Relaxed structures: BNbO4

One point defect at a time was put into BNbO4: B vacancy; Nb vacancy; O interstitial. The perfect cell has 36 atoms. Its lattice was held, and the atoms relaxed.

BNbO4 (I41/amd), relaxed in PBEsol (Quantum ESPRESSO):
{"group": "I4_1/amd", "origin": 2, "cell": {"a": 6.228, "c": 5.472}, "sites": [["B", "4b", 0, 0.25, 0.375], ["Nb", "4a", 0, 0.25, 0.875], ["O", "16h", 0, 0.0715, 0.1994]]}

A neutral B vacancy in BNbO4 (I41/amd), 36-atom cell, spin-polarized, relaxed in PBEsol (Quantum ESPRESSO):
{"group": "I-4m2", "cell": {"a": 6.228, "c": 16.417}, "sites": [["B", "2d", 0, 0.5, 0.75], ["B", "4e", 0, 0, 0.1679], ["B", "4f", 0, 0.5, 0.0822], ["Nb", "2a", 0, 0, 0], ["Nb", "2c", 0, 0.5, 0.25], ["Nb", "4e", 0, 0, 0.3372], ["Nb", "4f", 0, 0.5, 0.5847], ["O", "8i", 0, 0.1777, 0.8909], ["O", "8i", 0, 0.179, 0.226], ["O", "8i", 0, 0.1865, 0.5616], ["O", "8i", 0, 0.3202, 0.0247], ["O", "8i", 0, 0.3208, 0.6925], ["O", "8i", 0, 0.3224, 0.3591]]}

A neutral Nb vacancy in BNbO4 (I41/amd), 36-atom cell, spin-polarized, relaxed in PBEsol (Quantum ESPRESSO):
{"group": "I-4m2", "cell": {"a": 6.228, "c": 16.417}, "sites": [["B", "2b", 0, 0, 0.5], ["B", "2d", 0, 0.5, 0.75], ["B", "4e", 0, 0, 0.1637], ["B", "4f", 0, 0.5, 0.088], ["Nb", "2c", 0, 0.5, 0.25], ["Nb", "4e", 0, 0, 0.3327], ["Nb", "4f", 0, 0.5, 0.5827], ["O", "8i", 0, 0.1769, 0.5592], ["O", "8i", 0, 0.1789, 0.2244], ["O", "8i", 0, 0.1874, 0.8864], ["O", "8i", 0, 0.3198, 0.6927], ["O", "8i", 0, 0.3208, 0.3561], ["O", "8i", 0, 0.3356, 0.0261]]}

A neutral O interstitial in BNbO4 (I41/amd), 36-atom cell, relaxed in PBEsol (Quantum ESPRESSO):
37
Lattice="0 6.2278 0 6.2278 0 0 -3.1139 3.1139 -8.2087" pbc="T T T"
B 0.002 6.247 -8.184
O -1.022 2.986 -7.856
O 1.166 3.084 -7.802
O -1.092 6.347 -7.239
O 1.111 6.258 -7.222
B 0.052 3.084 -6.841
Nb 3.1 6.256 -6.832
O -2.316 4.353 -6.693
O 3.134 8.261 -6.431
O 2.643 4.236 -6.017
O 0.06 4.213 -5.875
O -0.017 8.239 -5.848
Nb -0.009 6.242 -5.464
B 2.983 2.946 -5.322
O 4.201 6.222 -5.055
O 1.973 6.395 -5.026
O 4.15 3.073 -4.471
O 1.919 2.847 -4.381
Nb -0.062 3.103 -4.079
B 3.093 6.239 -4.086
O 0.025 5.107 -3.701
O -0.076 7.332 -3.673
O 3.046 5.09 -3.164
O 3.174 7.313 -3.083
Nb 3.068 3.081 -2.678
B -0.003 6.215 -2.739
O 1.06 3.106 -2.282
O 5.073 3.162 -2.323
O 1.116 6.24 -1.776
O 5.132 6.176 -1.771
B -0.06 3.136 -1.352
Nb 3.165 6.193 -1.365
O 3.141 4.209 -0.972
O 3.096 1.99 -0.91
O -0.123 2.019 -0.42
O -0.011 4.239 -0.383
Nb 0.069 0.02 -0.024
